Relaxed structures: In3PAsSb

In In3PAsSb, every In atom was replaced by B, Al or Ga. Each began in the structure of In3PAsSb, and the atoms and the lattice relaxed within its symmetry.

In3PAsSb (Cm), relaxed in r2SCAN:
{"group": "Cm", "cell": {"a": 14.507, "b": 4.376, "c": 6.179, "beta": 115.2}, "sites": [["As", "2a", 0.1645, 0, 0.4143], ["In", "2a", 0.0079, 0, 0.9879], ["In", "2a", 0.1547, 0.5, 0.6483], ["In", "2a", 0.3374, 0, 0.3646], ["P", "2a", 0.0018, 0.5, 0.7538], ["Sb", "2a", 0.3337, 0.5, 0.0811]]}

Al3PAsSb (Cm), relaxed in r2SCAN:
{"group": "Cm", "cell": {"a": 13.535, "b": 4.081, "c": 5.768, "beta": 115.21}, "sites": [["Al", "2a", 0.0091, 0, 0.9866], ["Al", "2a", 0.1534, 0.5, 0.6458], ["Al", "2a", 0.3375, 0, 0.3688], ["As", "2a", 0.1639, 0, 0.4138], ["P", "2a", 0.0022, 0.5, 0.7537], ["Sb", "2a", 0.3338, 0.5, 0.0813]]}

Ga3PAsSb (Cm), relaxed in r2SCAN:
{"group": "Cm", "cell": {"a": 13.471, "b": 4.066, "c": 5.742, "beta": 115.21}, "sites": [["As", "2a", 0.1643, 0, 0.4138], ["Ga", "2a", 0.0085, 0, 0.9863], ["Ga", "2a", 0.1537, 0.5, 0.6471], ["Ga", "2a", 0.3379, 0, 0.3676], ["P", "2a", 0.0019, 0.5, 0.7526], ["Sb", "2a", 0.3337, 0.5, 0.0826]]}

Ga3PAsSb (Cm), held on the lattice of In3PAsSb, relaxed in r2SCAN:
{"group": "Cm", "cell": {"a": 14.508, "b": 4.376, "c": 6.179, "beta": 115.2}, "sites": [["As", "2a", 0.1647, 0, 0.4136], ["Ga", "2a", 0.008, 0, 0.9887], ["Ga", "2a", 0.1536, 0.5, 0.6485], ["Ga", "2a", 0.3386, 0, 0.3649], ["P", "2a", 0.0015, 0.5, 0.7487], ["Sb", "2a", 0.3336, 0.5, 0.0857]]}
